Relaxed structures: ScAlO3

In ScAlO3 at 16 GPa, every Sc atom was replaced by Ga, Y or La. Each began in the structure of ScAlO3, and the atoms and the lattice relaxed at 16 GPa within its symmetry.

GaAlO3 (I4/mcm), at 16 GPa, relaxed in PBEsol (VASP):
{"group": "I4/mcm", "cell": {"a": 5.056, "c": 6.765}, "sites": [["Al", "4c", 0, 0, 0], ["Ga", "4b", 0, 0.5, 0.25], ["O", "4a", 0, 0, 0.25], ["O", "8h", 0.1637, 0.3363, 0]]}

YAlO3 (I4/mcm), at 16 GPa, relaxed in PBEsol (VASP):
{"group": "I4/mcm", "cell": {"a": 5.059, "c": 7.303}, "sites": [["Al", "4c", 0, 0, 0], ["O", "4a", 0, 0, 0.25], ["O", "8h", 0.1913, 0.3087, 0], ["Y", "4b", 0, 0.5, 0.25]]}

LaAlO3 (I4/mcm), at 16 GPa, relaxed in PBEsol (VASP):
{"group": "I4/mcm", "cell": {"a": 5.212, "c": 7.408}, "sites": [["Al", "4c", 0, 0, 0], ["La", "4b", 0, 0.5, 0.25], ["O", "4a", 0, 0, 0.25], ["O", "8h", 0.2285, 0.2715, 0]]}
